Relaxed structures: Ti3SiO8

In Ti3SiO8, one O atom in 16 (next to 2 Ti) was replaced by H, N or As. All runs used one cell of 24 atoms, in which the atoms and the lattice relaxed.

H substituting for O (next to 2 Ti) in Ti3SiO8 (P-4m2), 1 in 16, spin-polarized, relaxed in PBEsol (VASP):
24
Lattice="5.7851 -5.6667 0.0507 -5.7851 -5.6667 0.0507 0 -5.5944 -8.0901" pbc="T T T"
O 0 -7.076 -7.177
H 0 -9.872 -7.112
O 0 -15.521 -7.049
O 0 -12.59 -6.998
Ti 0 -8.452 -6.03
Ti 0 -14.083 -5.95
O -1.468 -8.557 -5.021
O 1.468 -8.557 -5.021
O -4.323 -8.434 -4.933
O 4.323 -8.434 -4.933
Ti -2.878 -8.48 -3.88
Ti 2.878 -8.48 -3.88
O -2.789 -6.971 -2.886
O 2.789 -6.971 -2.886
O -2.899 -9.965 -2.85
O 2.899 -9.965 -2.85
Si -2.888 -5.631 -1.968
Si 2.888 -5.631 -1.968
O -4.251 -5.67 -1.082
O 4.251 -5.67 -1.082
O -1.559 -5.583 -1.002
O 1.559 -5.583 -1.002
Ti 0 -11.347 -0.054
Ti 0 -5.679 -0.108

N substituting for O (next to 2 Ti) in Ti3SiO8 (P-4m2), 1 in 16, spin-polarized, relaxed in PBEsol (VASP):
24
Lattice="5.7357 -5.6981 -0.001 -5.7357 -5.6981 -0.001 0 -5.6998 -8.2668" pbc="T T T"
O 0 -15.665 -7.315
N 0 -9.973 -7.295
O 0 -7.139 -7.343
O 0 -12.758 -7.225
Ti 0 -14.253 -6.19
Ti 0 -8.488 -6.15
O -4.3 -8.588 -5.114
O 4.3 -8.588 -5.114
O -1.446 -8.513 -5.06
O 1.446 -8.513 -5.06
Ti -2.885 -8.552 -3.996
Ti 2.885 -8.552 -3.996
O -2.863 -10.058 -2.998
O 2.863 -10.058 -2.998
O -2.934 -7.044 -3.001
O 2.934 -7.044 -3.001
Si -2.882 -5.704 -2.073
Si 2.882 -5.704 -2.073
O -1.525 -5.737 -1.173
O 1.525 -5.737 -1.173
O -4.223 -5.676 -1.137
O 4.223 -5.676 -1.137
Ti 0 -11.382 -0.155
Ti 0 -5.747 -0.182

As substituting for O (next to 2 Ti) in Ti3SiO8 (P-4m2), 1 in 16, spin-polarized, relaxed in PBEsol (VASP):
24
Lattice="5.6979 -5.8079 -0.1513 -5.6979 -5.8079 -0.1513 0 -6.0205 -8.579" pbc="T T T"
O 0 -16.172 -7.856
O 0 -13.385 -7.883
As 0 -10.374 -7.652
O 0 -7.321 -7.534
Ti 0 -14.774 -6.724
Ti 0 -8.494 -6.186
O -4.256 -8.931 -5.493
O 4.256 -8.931 -5.493
O -1.459 -8.468 -5.124
O 1.459 -8.468 -5.124
Ti -2.978 -8.758 -4.231
Ti 2.978 -8.758 -4.231
O -2.826 -10.343 -3.346
O 2.826 -10.343 -3.346
O -3.27 -7.249 -3.251
O 3.27 -7.249 -3.251
Si -2.968 -5.925 -2.337
Si 2.968 -5.925 -2.337
O -1.532 -6.156 -1.592
O 1.532 -6.156 -1.592
O -4.189 -5.767 -1.261
O 4.189 -5.767 -1.261
Ti 0 -6.171 -0.629
Ti 0 -11.538 -0.419
